Computed properties of W4NS (I-4m2)

W4NS was built from W4CS (I-4m2; itself made from Mo2N by substitution) by replacing C by N.

How was it computed?
The geometry is from PBE (Quantum ESPRESSO, 80 Ry cutoff) under symmetry constraints. Single-point runs followed with LAK (VASP). Values from the machine-learned potential PET-MAD-S 1.6 and PBEsol (VASP) follow a separate relaxation.

Computing times, on virtual CPUs of a shared server
Method | k-points | One run
PBE (Quantum ESPRESSO) | 10×10×10 | 2.4 min on 8 CPUs
PBEsol (VASP) | 10×10×10 | not given
LAK (VASP) | 10×10×10 | not given
PET-MAD-S 1.6 | n/a | under 1 s on 1 CPU
One run is the wall time to compute the 6-atom cell from scratch, at fixed geometry with those k-points, plus any analysis of its bands, orbitals and charges, which differs between methods.

A machine-learned potential finds that this structure, once disturbed, distorts and gains at least 231 meV per atom. The density of states is a broadened average over interpolated bands, and can be 20% or more from the value at the Fermi level itself. The formation energy's elemental references include the S8 molecule.

Where are the atoms?
data_W4NS
_symmetry_space_group_name_H-M 'I-4m2'
_symmetry_Int_Tables_number 119
_cell_length_a 4.588
_cell_length_b 4.588
_cell_length_c 7.971
_cell_angle_alpha 90
_cell_angle_beta 90
_cell_angle_gamma 90
loop_
_atom_site_label
_atom_site_fract_x
_atom_site_fract_y
_atom_site_fract_z
N1 0.5 0 0.25
S1 0 0 0.5
W1 0 0.5 0.0195
W2 0 0 0.2107

What does the calculation predict?
Property | PBE | PET-MAD-S 1.6 | LAK | PBEsol
Formation energy (eV/atom) | 0.451 | 0.465 | n/a | 0.346
Volume per atom (Å³) | 13.98 | 13.81 | n/a | 13.61
Density of states at E_F (states/eV per atom) | 0.84 | n/a | 0.75 | 0.80

It has no band gap in PBE, and the states at the Fermi level are mainly W d.

What is known of its stability?
At 0 K, PET-MAD-S 1.6 finds it unstable, with imaginary vibration at the zone centre (down to 114i cm⁻¹). In PBE it is unstable against its elements.